Crystal record: BeCd3Se2Te2 (Pmm2)

BeCd3Se2Te2 was modelled from BeHg3Se2Te2 (Pmm2; itself made from HgTe by substitution) by replacing Hg by Cd.

VASP relaxed the cell in r2SCAN, with PBE PAW potentials (Be, Se, Cd, Te), a 450 eV cutoff, Gaussian smearing of 0.02 eV. That geometry also served for the hybrid HSE06 (VASP). A copy was also relaxed with PBEsol (GPAW).

Computing times, on virtual CPUs of a shared Intel Xeon server
Method | k-points | One run
r2SCAN (VASP) | 6×6×2 | not given
PBEsol (GPAW) | 6×6×2 | 2.4 min on 2 CPUs
rSCAN (VASP) | 6×6×2 | not given
revM11 (VASP) | 4×4×1 | not given
HSE06 (VASP) | 4×4×1 | not given
One run is the wall time to compute the 8-atom cell from scratch, at fixed geometry with those k-points, plus any analysis of its bands, orbitals and charges, which differs between methods.

Spin-orbit coupling is left out of the properties listed below, though the crystal holds Te. Optical values are for the mean permittivity over polarisations, from direct transitions, broadened by 0.1 eV or more, and lack excitons, local fields and phonons. They have a k-mesh of their own (10×10×4), which can leave them a few per cent off. For HSE06 they come from the transitions of r2SCAN, all moved by the difference between the direct gaps, which can jump by a few tenths of an eV where that gap changes its k-point or its bands. The onset of absorption is not the band gap. In tests on known crystals, it was typically 23% too low in PBEsol and 8% too low in r2SCAN, but 9% too high with the hybrid HSE06.

data_BeCd3Se2Te2
_symmetry_space_group_name_H-M 'Pmm2'
_symmetry_Int_Tables_number 25
_cell_length_a 4.262
_cell_length_b 4.305
_cell_length_c 12.489
_cell_angle_alpha 90
_cell_angle_beta 90
_cell_angle_gamma 90
loop_
_atom_site_label
_atom_site_fract_x
_atom_site_fract_y
_atom_site_fract_z
Be1 0 0 0.4829
Se1 0.5 0 0.3954
Se2 0 0.5 0.1432
Te1 0 0.5 0.5853
Te2 0.5 0 0.8736
Cd1 0 0 0.0185
Cd2 0.5 0.5 0.2699
Cd3 0.5 0.5 0.7312

Property | Method and value
Band gap (eV) | r2SCAN gives 1.13, HSE06 gives 1.53, PBEsol gives 0.68
Formation energy (eV/atom) | r2SCAN gives −0.595, PBEsol gives −0.435
Volume per atom (Å³) | r2SCAN gives 28.65, PBEsol gives 27.71
Onset of strong absorption (10 per μm), in eV | r2SCAN gives 2.57, HSE06 gives 2.85, PBEsol gives 2.16

In r2SCAN the gap is direct; the valence edge is mainly Te p; the conduction edge is mainly Cd s, Se s and Te s. revM11 typically makes a semiconductor's gap 4.3 eV too wide. The hybrid revM11 in the program VASP disagrees on the band gap, giving 5.81 eV.

At 0 K, SG4 in the program VASP finds no imaginary vibration at the zone centre.